Relaxed structures: Y2Si2O7

In Y2Si2O7, one Si atom in 6 was replaced by Cd, Sn or Pb. All runs used one cell of 33 atoms, in which the atoms and the lattice relaxed.

Y2Si2O7 (C2/m), relaxed in vdW-DF3-opt2 (Quantum ESPRESSO):
{"group": "C2/m", "cell": {"a": 6.898, "b": 8.99, "c": 4.752, "beta": 101.79}, "sites": [["O", "2c", 0, 0, 0.5], ["O", "4i", 0.1181, 0.5, 0.2837], ["O", "8j", 0.2369, 0.1503, 0.2223], ["Si", "4i", 0.2193, 0, 0.4132], ["Y", "4g", 0, 0.306, 0]]}

Cd substituting for Si in Y2Si2O7 (C2/m), 1 in 6, spin-polarized, relaxed in HSE06 (our DFT code):
33
Lattice="-5.9338 0.0375 -4.6493 -4.4694 -4.6004 4.7602 -4.4737 4.5313 4.6912" pbc="T T T"
Cd -5.006 -0.007 -2.947
Si -8.078 0.242 -1.768
O -6.533 0.751 -1.7
O -3.84 -0.046 -1.118
O -8.735 1.588 -1.079
O -8.274 -1.172 -0.993
Y -6.797 2.633 -0.234
Y -6.947 -2.82 0.018
O -8.874 -2.917 0.849
O -5.499 -1.354 1.023
O -5.436 1.329 1.042
O -8.856 2.603 1.115
O -9.931 -0.051 1.431
O -2.736 0.028 1.377
Si -5.858 -0.007 1.882
O -7.448 0.019 2.199
Si -8.987 -0.015 2.758
O -5.106 -0.071 3.319
O -11.993 -0.106 3.467
O -5.876 -3.3 3.676
O -9.194 -1.339 3.711
O -9.265 1.335 3.655
O -5.938 3.164 3.715
Y -4.426 -1.777 4.647
Y -4.663 1.568 4.696
Y -7.855 -2.801 4.866
Y -7.93 2.722 4.895
O -6.482 -1.392 5.781
O -6.617 1.252 5.884
O -10.91 -0.155 6.099
Si -6.888 -0.129 6.725
O -8.482 -0.196 7.097
Si -10.081 -0.141 7.499

Cd substituting for Si in Y2Si2O7 (C2/m), 1 in 6, spin-polarized, relaxed in PBEsol (our DFT code):
33
Lattice="-5.8902 0.0339 -4.6967 -4.4121 -4.4795 4.7745 -4.4673 4.5351 4.7767" pbc="T T T"
Cd -4.963 -0.101 -2.76
Si -8.024 0.19 -1.799
O -6.465 0.728 -1.625
O -3.658 -0.016 -1.138
O -8.658 1.541 -1.139
O -8.231 -1.213 -0.984
Y -6.87 2.645 -0.144
Y -6.866 -2.783 0.003
O -8.859 -2.965 0.837
O -8.807 2.852 0.97
O -5.475 -1.309 1.051
O -5.41 1.384 1.093
O -9.842 0.047 1.428
O -2.66 -0.006 1.372
Si -5.808 0.038 1.942
O -7.401 0.106 2.288
Si -8.96 0.069 2.81
O -5.022 -0.014 3.372
O -11.863 0.004 3.458
O -5.803 -3.144 3.672
O -9.177 -1.271 3.738
O -9.266 1.407 3.73
O -5.911 3.174 3.743
Y -4.438 -1.691 4.719
Y -4.567 1.715 4.751
Y -7.839 -2.706 4.861
Y -7.905 2.772 4.921
O -6.442 -1.314 5.827
O -6.527 1.35 5.899
O -10.823 -0.006 6.131
Si -6.822 -0.018 6.761
O -8.42 -0.044 7.147
Si -10.029 0.015 7.565

Cd substituting for Si in Y2Si2O7 (C2/m), 1 in 6, spin-polarized, relaxed in r2SCAN (our DFT code):
33
Lattice="-5.914 0.0314 -4.7008 -4.4266 -4.4864 4.7722 -4.4899 4.5655 4.7891" pbc="T T T"
Cd -5.053 -0.118 -2.821
Si -8.045 0.193 -1.794
O -6.49 0.701 -1.607
O -3.76 -0.007 -1.112
O -8.699 1.527 -1.146
O -8.276 -1.208 -0.992
Y -6.893 2.65 -0.152
Y -6.882 -2.794 -0.004
O -8.89 -2.968 0.842
O -5.493 -1.292 1.047
O -8.849 2.879 0.954
O -5.416 1.386 1.101
O -2.637 -0.001 1.378
O -9.87 0.069 1.431
Si -5.842 0.046 1.935
O -7.433 0.128 2.249
Si -8.98 0.091 2.798
O -5.087 -0.016 3.369
O -11.913 0.018 3.47
O -5.834 -3.163 3.667
O -9.187 -1.244 3.728
O -9.276 1.42 3.728
O -5.965 3.221 3.743
Y -4.451 -1.677 4.722
Y -4.593 1.727 4.725
Y -7.853 -2.67 4.894
Y -7.928 2.78 4.971
O -6.464 -1.287 5.86
O -6.549 1.359 5.93
O -10.853 0.02 6.155
Si -6.844 0.001 6.791
O -8.442 -0.025 7.173
Si -10.048 0.04 7.569

Cd substituting for Si in Y2Si2O7 (C2/m), 1 in 6, spin-polarized, relaxed in r2SCAN+rVV10 (our DFT code):
33
Lattice="-5.9437 0.0243 -4.6213 -4.4768 -4.6269 4.7181 -4.4337 4.4752 4.6148" pbc="T T T"
Cd -4.943 -0.086 -2.996
Si -8.051 0.173 -1.788
O -6.5 0.666 -1.708
O -3.823 -0.048 -1.153
O -8.728 1.553 -1.153
O -8.28 -1.221 -0.993
Y -6.789 2.6 -0.268
Y -6.964 -2.818 0.046
O -8.885 -2.906 0.932
O -5.488 -1.373 1.023
O -5.428 1.314 1.029
O -8.752 2.474 1.017
O -2.716 -0.008 1.339
O -9.939 -0.113 1.391
Si -5.848 -0.021 1.869
O -7.443 -0.022 2.168
Si -8.985 -0.072 2.706
O -5.092 -0.082 3.302
O -12.012 -0.15 3.423
O -5.891 -3.325 3.626
O -9.287 1.277 3.596
O -5.911 3.101 3.637
O -9.188 -1.384 3.67
Y -4.432 -1.825 4.591
Y -4.627 1.554 4.678
Y -7.866 -2.842 4.807
Y -7.912 2.648 4.765
O -6.447 -1.456 5.722
O -6.604 1.2 5.802
O -10.912 -0.242 5.996
Si -6.873 -0.181 6.64
O -8.474 -0.284 6.972
Si -10.069 -0.23 7.386

Sn substituting for Si in Y2Si2O7 (C2/m), 1 in 6, relaxed in HSE06 (our DFT code):
33
Lattice="-5.8759 0 -4.7367 -4.4034 -4.5422 4.7821 -4.4034 4.5422 4.7821" pbc="T T T"
Sn -4.51 0 -2.813
O -6.369 0 -2.22
Si -7.949 0 -1.921
O -8.29 -1.343 -1.065
O -8.29 1.343 -1.065
O -3.818 0 -1.044
Y -6.837 -2.722 -0.095
Y -6.837 2.722 -0.095
O -8.789 -2.921 0.96
O -8.789 2.921 0.96
O -5.482 -1.348 1.076
O -5.482 1.348 1.076
O -9.773 0 1.44
O -2.873 0 1.411
Si -5.788 0 1.957
O -7.357 0 2.371
Si -8.918 0 2.826
O -4.98 0 3.37
O -11.899 0 3.465
O -9.195 -1.337 3.747
O -9.195 1.337 3.747
O -5.766 -3.196 3.752
O -5.766 3.196 3.752
Y -4.428 -1.688 4.742
Y -4.428 1.688 4.742
Y -7.815 -2.776 4.923
Y -7.815 2.776 4.923
O -6.428 -1.332 5.887
O -6.428 1.332 5.887
O -10.933 0 6.274
Si -6.787 0 6.764
O -8.415 0 7.035
Si -9.959 0 7.626

Sn substituting for Si in Y2Si2O7 (C2/m), 1 in 6, relaxed in PBEsol (our DFT code):
33
Lattice="-5.8758 0 -4.7412 -4.3932 -4.5246 4.7741 -4.3932 4.5246 4.7741" pbc="T T T"
Sn -4.493 0 -2.818
O -6.356 0 -2.193
Si -7.952 0 -1.933
O -8.3 -1.353 -1.077
O -8.3 1.353 -1.077
O -3.797 0 -1.038
Y -6.829 -2.7 -0.109
Y -6.829 2.7 -0.109
O -8.771 -2.883 0.96
O -8.771 2.883 0.96
O -5.463 -1.357 1.065
O -5.463 1.357 1.065
O -9.779 0 1.418
O -2.872 0 1.393
Si -5.768 0 1.947
O -7.347 0 2.35
Si -8.915 0 2.807
O -4.96 0 3.37
O -11.876 0 3.465
O -5.769 -3.169 3.742
O -9.187 -1.343 3.736
O -9.187 1.343 3.736
O -5.769 3.169 3.742
Y -4.423 -1.688 4.734
Y -4.423 1.688 4.734
Y -7.802 -2.753 4.908
Y -7.802 2.753 4.908
O -6.401 -1.34 5.878
O -6.401 1.34 5.878
O -10.927 0 6.239
Si -6.763 0 6.757
O -8.402 0 7.012
Si -9.954 0 7.606

Sn substituting for Si in Y2Si2O7 (C2/m), 1 in 6, relaxed in r2SCAN (our DFT code):
33
Lattice="-5.901 0 -4.7452 -4.4081 -4.5366 4.7732 -4.4081 4.5366 4.7732" pbc="T T T"
Sn -4.517 0 -2.816
O -6.386 0 -2.217
Si -7.974 0 -1.941
O -8.325 -1.344 -1.088
O -8.325 1.344 -1.088
O -3.836 0 -1.039
Y -6.855 -2.707 -0.113
Y -6.855 2.707 -0.113
O -8.806 -2.901 0.96
O -8.806 2.901 0.96
O -5.491 -1.35 1.073
O -5.491 1.35 1.073
O -9.8 0 1.42
O -2.868 0 1.398
Si -5.802 0 1.951
O -7.376 0 2.351
Si -8.939 0 2.802
O -4.995 0 3.365
O -11.941 0 3.454
O -5.782 -3.19 3.731
O -9.217 -1.336 3.726
O -9.217 1.336 3.726
O -5.782 3.19 3.731
Y -4.435 -1.693 4.733
Y -4.435 1.693 4.733
Y -7.83 -2.762 4.909
Y -7.83 2.762 4.909
O -6.427 -1.333 5.884
O -6.427 1.333 5.884
O -10.958 0 6.247
Si -6.796 0 6.757
O -8.431 0 7.005
Si -9.977 0 7.596

Sn substituting for Si in Y2Si2O7 (C2/m), 1 in 6, relaxed in r2SCAN+rVV10 (our DFT code):
33
Lattice="-5.9037 0 -4.7398 -4.3975 -4.516 4.752 -4.3975 4.516 4.752" pbc="T T T"
Sn -4.514 0 -2.811
O -6.381 0 -2.206
Si -7.974 0 -1.953
O -8.33 -1.344 -1.105
O -8.33 1.344 -1.105
O -3.832 0 -1.037
Y -6.849 -2.686 -0.125
Y -6.849 2.686 -0.125
O -8.792 -2.875 0.959
O -8.792 2.875 0.959
O -5.478 -1.35 1.066
O -5.478 1.35 1.066
O -9.794 0 1.397
O -2.858 0 1.38
Si -5.79 0 1.94
O -7.367 0 2.326
Si -8.93 0 2.774
O -11.935 0 3.437
O -4.988 0 3.354
O -5.778 -3.17 3.704
O -9.207 -1.335 3.697
O -9.207 1.335 3.697
O -5.778 3.17 3.704
Y -4.425 -1.693 4.713
Y -4.425 1.693 4.713
Y -7.816 -2.74 4.881
Y -7.816 2.74 4.881
O -6.405 -1.333 5.864
O -6.405 1.333 5.864
O -10.942 0 6.201
Si -6.778 0 6.732
O -8.416 0 6.96
Si -9.963 0 7.548

Pb substituting for Si in Y2Si2O7 (C2/m), 1 in 6, relaxed in HSE06 (our DFT code):
33
Lattice="-5.9018 -0.0095 -4.7346 -4.4259 -4.5309 4.7754 -4.4334 4.567 4.8027" pbc="T T T"
Pb -4.619 -0.023 -2.808
O -6.444 -0.56 -1.978
Si -8.007 -0.095 -1.879
O -8.545 -1.399 -1.076
O -8.201 1.293 -1.061
O -3.813 0.009 -1.001
Y -6.883 -2.631 -0.186
Y -6.84 2.792 -0.068
O -8.809 2.89 0.908
O -8.872 -2.848 0.963
O -5.511 -1.324 1.077
O -5.496 1.374 1.068
O -9.842 0.039 1.444
O -2.788 0.026 1.4
Si -5.836 0.028 1.941
O -7.409 0.036 2.333
Si -8.965 0.041 2.817
O -5.032 0.049 3.357
O -11.955 0.067 3.476
O -9.231 -1.306 3.732
O -5.825 -3.162 3.75
O -9.227 1.369 3.755
O -5.781 3.245 3.752
Y -4.452 1.712 4.716
Y -4.535 -1.647 4.756
Y -7.858 -2.744 4.925
Y -7.864 2.803 4.964
O -6.51 -1.287 5.924
O -6.445 1.369 5.875
O -10.948 0.066 6.253
Si -6.835 0.066 6.782
O -8.454 0.115 7.072
Si -10.016 0.072 7.624

Pb substituting for Si in Y2Si2O7 (C2/m), 1 in 6, relaxed in PBEsol (our DFT code):
33
Lattice="-5.9005 -0.01 -4.7342 -4.4123 -4.5071 4.7586 -4.4256 4.5581 4.7944" pbc="T T T"
Pb -4.623 -0.015 -2.81
O -6.44 -0.61 -1.93
Si -8.011 -0.099 -1.884
O -8.566 -1.422 -1.105
O -8.196 1.296 -1.057
O -3.787 0.009 -0.997
Y -6.866 -2.598 -0.215
Y -6.833 2.786 -0.067
O -8.794 2.857 0.915
O -8.839 -2.786 0.964
O -5.484 -1.332 1.065
O -5.476 1.385 1.056
O -9.847 0.049 1.419
O -2.77 0.037 1.377
Si -5.814 0.029 1.928
O -7.397 0.036 2.308
Si -8.959 0.052 2.795
O -5.008 0.053 3.353
O -11.933 0.081 3.473
O -5.827 -3.123 3.733
O -9.224 -1.301 3.717
O -9.21 1.384 3.743
O -5.782 3.233 3.741
Y -4.445 1.719 4.697
Y -4.535 -1.638 4.751
Y -7.844 -2.711 4.896
Y -7.849 2.792 4.95
O -6.492 -1.283 5.913
O -6.411 1.386 5.855
O -10.943 0.085 6.209
Si -6.814 0.082 6.769
O -8.443 0.145 7.041
Si -10.013 0.094 7.594

Pb substituting for Si in Y2Si2O7 (C2/m), 1 in 6, relaxed in r2SCAN (our DFT code):
33
Lattice="-5.9266 -0.0093 -4.7363 -4.429 -4.5195 4.7579 -4.4437 4.5721 4.7939" pbc="T T T"
Pb -4.646 -0.021 -2.809
O -6.472 -0.6 -1.947
Si -8.035 -0.101 -1.889
O -8.601 -1.412 -1.113
O -8.223 1.286 -1.066
O -3.827 0.007 -0.996
Y -6.896 -2.607 -0.216
Y -6.859 2.793 -0.071
O -8.829 2.871 0.918
O -8.882 -2.806 0.969
O -5.517 -1.323 1.073
O -5.503 1.379 1.064
O -9.873 0.05 1.425
O -2.767 0.037 1.382
Si -5.851 0.031 1.932
O -7.43 0.042 2.306
Si -8.986 0.054 2.791
O -5.051 0.055 3.35
O -12.002 0.081 3.466
O -5.844 -3.143 3.721
O -9.255 -1.292 3.709
O -9.245 1.381 3.733
O -5.795 3.257 3.731
Y -4.551 -1.643 4.749
Y -4.46 1.725 4.696
Y -7.873 -2.72 4.896
Y -7.882 2.801 4.957
O -6.523 -1.274 5.918
O -6.44 1.382 5.863
O -10.972 0.088 6.215
Si -6.849 0.084 6.769
O -8.473 0.151 7.035
Si -10.039 0.097 7.585

Pb substituting for Si in Y2Si2O7 (C2/m), 1 in 6, relaxed in vdW-DF3-opt2 (Quantum ESPRESSO):
33
Lattice="-5.9414 -0.0105 -4.7443 -4.4399 -4.5163 4.7646 -4.456 4.5743 4.8046" pbc="T T T"
Pb -4.687 -0.015 -2.81
O -6.495 -0.639 -1.906
Si -8.069 -0.107 -1.887
O -8.643 -1.437 -1.121
O -8.249 1.295 -1.059
O -3.816 0.005 -1.005
Y -6.909 -2.603 -0.214
Y -6.878 2.799 -0.057
O -8.849 2.858 0.94
O -8.898 -2.778 0.986
O -5.512 -1.339 1.074
O -5.507 1.39 1.062
O -2.767 0.04 1.371
O -9.912 0.053 1.417
Si -5.855 0.028 1.933
O -7.448 0.032 2.297
Si -9.015 0.055 2.793
O -5.052 0.058 3.365
O -12.025 0.086 3.485
O -5.871 -3.122 3.726
O -9.289 -1.303 3.717
O -9.266 1.391 3.745
O -5.811 3.252 3.734
Y -4.47 1.735 4.701
Y -4.571 -1.642 4.762
Y -7.895 -2.712 4.893
Y -7.898 2.797 4.96
O -6.54 -1.281 5.929
O -6.438 1.4 5.868
O -11.003 0.101 6.202
Si -6.859 0.094 6.782
O -8.496 0.18 7.036
Si -10.074 0.111 7.59

Pb substituting for Si in Y2Si2O7 (C2/m), 1 in 6, relaxed in r2SCAN+rVV10 (our DFT code):
33
Lattice="-5.9269 -0.008 -4.7274 -4.4131 -4.492 4.7301 -4.4355 4.5595 4.7733" pbc="T T T"
Pb -4.646 -0.02 -2.803
O -6.466 -0.599 -1.926
Si -8.032 -0.1 -1.897
O -8.607 -1.418 -1.143
O -8.224 1.284 -1.07
O -3.819 0.005 -0.996
Y -6.885 -2.581 -0.233
Y -6.854 2.78 -0.073
O -8.817 2.85 0.926
O -8.86 -2.767 0.972
O -5.502 -1.321 1.065
O -5.488 1.382 1.055
O -2.745 0.045 1.361
O -9.865 0.059 1.401
Si -5.838 0.033 1.918
O -7.419 0.047 2.277
Si -8.975 0.066 2.762
O -5.042 0.057 3.336
O -11.996 0.093 3.449
O -5.836 -3.111 3.687
O -9.245 -1.278 3.679
O -9.23 1.391 3.704
O -5.788 3.249 3.702
Y -4.539 -1.635 4.731
Y -4.447 1.732 4.666
Y -7.855 -2.689 4.855
Y -7.866 2.791 4.934
O -6.408 1.393 5.836
O -6.505 -1.264 5.895
O -10.955 0.106 6.163
Si -6.83 0.097 6.738
O -8.457 0.179 6.98
Si -10.022 0.118 7.531
